Tetragonal RbKNiF4 from first principles

The starting structure is that of K2CuF4 (I4/mcm), with Cu replaced by Ni, and the K on one of its sites replaced by Rb.

Method
VASP relaxed the atoms and the lattice in PBE+U, with PBE PAW potentials (F, K_sv, Ni_pv, Rb_sv), a 520 eV cutoff, Gaussian smearing of 0.05 eV, U = 6.2 eV on Ni d and 4×4×4 k-points along the computed cell's own vectors. r2SCAN was run once at that geometry, with no U, from the same starting spins. The spins are collinear and spin–orbit coupling is left out, so no moment has an orbital part. An atom's moment is the part within a sphere round it, so the atoms' moments needn't add up to the cell's. In a test, such moments on V to Ni lay typically 0.2 to 0.4 μB from measured ordered moments. In a test, a search of spin orders like the one below ended with antiparallel spins for three in four known antiferromagnets, and with parallel ones for seven in eight ferromagnets.

Computing times, on virtual CPUs of a shared Intel Xeon server
Method | k-points | Work | Runs | Total CPU time
PBE+U (VASP) | 4×4×4 | 1 cell of 28 atoms, relaxed | 6 | 5.5 h
r2SCAN (VASP) | 4×4×4 | 1 cell of 28 atoms, fixed geometry | 1 | 4 h
A total includes any relaxation, mostly from another method's geometry, and further runs for band edges, spin states, other properties or references, whose cells and meshes can differ.

The PBE+U formation energy is against the pure elements, each relaxed by the same method but with no U on Ni. It includes the fitted corrections of Wang et al. (2021) that the Materials Project uses: −0.462 eV for each F and −2.541 eV for each Ni. In a test on known compounds, such values lay typically 0.05 eV per atom from measured enthalpies, and over 0.18 in one case of ten. It doesn't show whether the crystal is stable against other compounds.

Results
Property | Method and value
Net spin moment of the 28-atom cell | PBE+U gives 0.00 μB, r2SCAN gives 0.00 μB
Formation energy | PBE+U gives −2.749 eV/atom
Volume | PBE+U gives 16.37 Å³ per atom

In PBE+U the state given has antiparallel spins that cancel, and a gap at the computed k-points. Its spins started with sizes of 3 μB on Ni. The crystal was first relaxed from a start with parallel spins, and two other patterns of signs were then tried at that geometry. The lower lay 29 meV per atom of Ni below the first state, so it was relaxed in its turn and is the one given. The first had parallel spins, with a net moment of 8.00 μB for this cell. An order that wasn't tried may lie lower. The relaxation kept the symmetry of the atoms and their starting spins. Any distortions of under 0.02 Å were then averaged out. The crystal started in the space group I4/mcm and ended in P4/mmm. That change may belong to this one state at 0 K, and need not be seen in a sample.

Structure
The crystal is tetragonal (P4/mmm). Its 28-atom cell in POSCAR format:
RbKNiF4
1.0
0 -5.8069 0
-5.8069 0 0
2.9034 -2.9034 -13.5973
F K Ni Rb
16 4 4 4
Direct
0.1761 0.8239 0.6478
0.5 0.5 0.5
0.0755 0.4245 0.849
0 0.5 0.5
0.25 0.25 0
0.8239 0.1761 0.3522
0.5755 0.9245 0.849
0.9245 0.5755 0.151
0.3239 0.6761 0.3522
0.5 0 0.5
0.75 0.75 0
0.4245 0.0755 0.151
0.25 0.75 0
0.6761 0.3239 0.6478
0.75 0.25 0
0 0 0.5
0.3215 0.1785 0.3569
0.6785 0.8215 0.6431
0.1785 0.3215 0.6431
0.8215 0.6785 0.3569
0.5 0 0
0 0.5 0
0.75 0.25 0.5
0.25 0.75 0.5
0.4253 0.5747 0.1493
0.5747 0.4253 0.8507
0.9253 0.0747 0.1493
0.0747 0.9253 0.8507

Spin moments in μB, in the same order of atoms:
PBE+U: −0.02 0.00 −0.02 0.00 0.00 0.02 0.02 −0.02 −0.02 0.00 0.00 0.02 0.00 0.02 0.00 0.00 0.00 0.00 0.00 0.00 1.83 −1.83 1.83 −1.83 0.00 0.00 0.00 0.00
r2SCAN: −0.04 0.00 −0.04 0.00 0.00 0.04 0.04 −0.04 −0.04 0.00 0.00 0.04 0.00 0.04 0.00 0.00 0.00 0.00 0.00 0.00 1.74 −1.74 1.73 −1.73 0.00 0.00 0.00 0.00